Relaxed structures from a DFT study of interstitial As in Si3N4 (P31c)

They can include metastable forms and reference structures, such as a clean host or a free molecule. Learned potentials proposed many of the starting structures, and made any amorphous part.

A periodic cell (AsN48Si36, charge -2, atomic moments summing to 0.6 μB), relaxed in r2SCAN:
85
Lattice="3.8763 -6.7139 5.6197 -7.7525 0 5.6197 -3.8763 -6.7139 -5.6197" pbc="T T T"
N -3.919 -6.75 -3.97
N -2.673 -8.873 -2.606
N -6.352 -6.713 -2.606
N -2.609 -4.646 -2.623
N -8.94 -6.564 -1.396
N -5.349 -4.454 -1.395
N -1.707 -11.124 -1.289
N -5.021 -9.338 -1.291
Si -3.529 -8.453 -1.167
N -3.817 -6.761 -1.194
N -1.014 -6.471 -1.243
Si -5.435 -6.176 -1.224
Si -2.534 -5.621 -1.171
N -1.227 -2.596 -1.245
Si -1.252 -10.014 -0.017
Si -6.208 -9.499 -0.018
Si -0.167 -7.334 0.004
Si -7.953 -6.99 0.028
Si -5.476 -3.386 0.027
Si -2.397 -2.901 0.003
N -6.171 -6.88 0.149
N -2.563 -8.85 0.195
N -2.655 -4.608 0.212
As -7.757 -4.473 0.198
N -1.188 -10.832 1.522
N -5.531 -9.035 1.521
N -0.995 -7.042 1.525
N -1.731 -2.33 1.524
Si 0.267 -11.763 1.641
Si -2.517 -7.86 1.62
Si -10.326 -7.845 1.639
Si -5.454 -7.311 1.641
N -8.794 -7.043 1.596
N -3.826 -6.728 1.648
Si -3.55 -5.015 1.639
N -5.011 -4.09 1.595
Si -1.677 -0.603 1.621
N -3.878 -11.187 2.547
N -0.002 -4.473 2.466
N -7.755 -4.474 2.746
Si -4.125 -12.886 2.816
Si -2.284 -10.552 2.816
Si -5.226 -10.125 2.815
Si -0.235 -6.155 2.797
Si 1.571 -3.834 2.797
Si -1.343 -3.432 2.796
Si -7.975 -6.188 2.86
Si -6.16 -3.807 2.859
Si -9.13 -3.426 2.859
N -6.519 -11.283 3.013
N -2.64 -8.853 3.015
N 1.399 -6.674 3.013
N -6.303 -6.645 2.997
N -2.608 -4.589 3.012
N -6.6 -2.13 2.997
N -5.098 -9.115 4.224
N -1.031 -6.383 4.331
Si -6.513 -12.345 4.395
Si -3.565 -8.328 4.395
N -3.867 -6.634 4.426
Si -5.496 -6.093 4.448
N -5.516 -4.352 4.375
Si -7.482 -1.707 4.448
Si 2.191 -6.145 4.453
Si -2.546 -5.538 4.453
N -7.638 -9.004 5.344
N -0.108 -9.023 5.343
N -3.89 -2.106 5.343
Si -5.96 -9.758 5.647
Si -0.299 -7.334 5.603
Si -5.195 -3.187 5.622
N -6.756 -11.357 5.768
N -2.585 -8.611 5.767
N 1.364 -6.781 5.817
N -6.312 -6.705 5.831
N -2.686 -4.503 5.815
N -6.544 -2.108 5.831
N -1.041 -6.98 7.141
N -5.034 -4.048 7.145
N -5.583 -9.003 7.215
Si -3.566 -4.958 7.239
Si -2.573 -7.776 7.26
Si -5.513 -7.276 7.259
N -3.892 -6.657 7.269
N -3.952 -6.74 10.046
